Relaxed structures: GaScO3

A uniaxial stress strained GaScO3 along [11-20]. Positive strain is tensile. The atoms and the rest of the lattice relaxed, so that the only stress is the imposed one.

GaScO3 (R3c), relaxed in PBE (VASP):
{"group": "R3c", "cell": {"a": 5.229, "c": 13.961}, "sites": [["Ga", "6a", 0, 0, 0.1443], ["O", "18b", 0.0218, 0.3115, 0.7493], ["Sc", "6a", 0, 0, 0.3578]]}

GaScO3 (R3c), -1.6% uniaxial strain along [11-20], relaxed in PBE (VASP):
{"group": "Cc", "cell": {"a": 9.124, "b": 5.146, "c": 5.561, "beta": 122.83}, "sites": [["Ga", "4a", 0.3932, 0.2486, 0.9338], ["O", "4a", 0.1555, 0.1159, 0.7491], ["O", "4a", 0.3547, 0.4161, 0.2479], ["O", "4a", 0.4879, 0.0518, 0.7465], ["Sc", "4a", 0.1087, 0.2511, 0.0727]]}

GaScO3 (R3c), -0.8% uniaxial strain along [11-20], relaxed in PBE (VASP):
{"group": "Cc", "cell": {"a": 9.09, "b": 5.187, "c": 5.553, "beta": 122.9}, "sites": [["Ga", "4a", 0.3938, 0.2493, 0.9334], ["O", "4a", 0.1552, 0.116, 0.7484], ["O", "4a", 0.3546, 0.4164, 0.2479], ["O", "4a", 0.4881, 0.0511, 0.7472], ["Sc", "4a", 0.1083, 0.2505, 0.0732]]}

GaScO3 (R3c), +0.8% uniaxial strain along [11-20], relaxed in PBE (VASP):
{"group": "Cc", "cell": {"a": 9.026, "b": 5.271, "c": 5.542, "beta": 123.04}, "sites": [["Ga", "4a", 0.3947, 0.2507, 0.9323], ["O", "4a", 0.1548, 0.1161, 0.7473], ["O", "4a", 0.3543, 0.4167, 0.2479], ["O", "4a", 0.4887, 0.0502, 0.7487], ["Sc", "4a", 0.1074, 0.2496, 0.0738]]}

GaScO3 (R3c), +1.6% uniaxial strain along [11-20], relaxed in PBE (VASP):
{"group": "Cc", "cell": {"a": 8.996, "b": 5.313, "c": 5.535, "beta": 123.1}, "sites": [["Ga", "4a", 0.3951, 0.2515, 0.9317], ["O", "4a", 0.1546, 0.1163, 0.7468], ["O", "4a", 0.3542, 0.4168, 0.2479], ["O", "4a", 0.4891, 0.0499, 0.7494], ["Sc", "4a", 0.107, 0.2492, 0.0741]]}

GaScO3 (R3c), +1.6% uniaxial strain along [11-20], other dimensions held, relaxed in PBE (VASP):
{"group": "Cc", "cell": {"a": 9.057, "b": 5.313, "c": 5.547, "beta": 122.98}, "sites": [["Ga", "4a", 0.3943, 0.2512, 0.9309], ["O", "4a", 0.155, 0.1159, 0.7476], ["O", "4a", 0.3543, 0.4161, 0.2485], ["O", "4a", 0.4894, 0.0504, 0.7499], ["Sc", "4a", 0.107, 0.2494, 0.0731]]}
